Relaxed structures: FeTaS2Se2

In FeTaS2Se2, every Ta atom was replaced by V, Nb or Sb. Each began in the structure of FeTaS2Se2, and the atoms and the lattice relaxed within its symmetry.

FeVS2Se2 (P-6m2), held on the lattice of FeTaS2Se2, spin-polarized, relaxed in rVV10:
{"group": "P-6m2", "cell": {"a": 3.354, "c": 12.188}, "sites": [["Fe", "1e", "2/3", "1/3", 0], ["S", "2i", "2/3", "1/3", 0.3804], ["Se", "2h", "1/3", "2/3", 0.1221], ["V", "1d", "1/3", "2/3", 0.5]]}
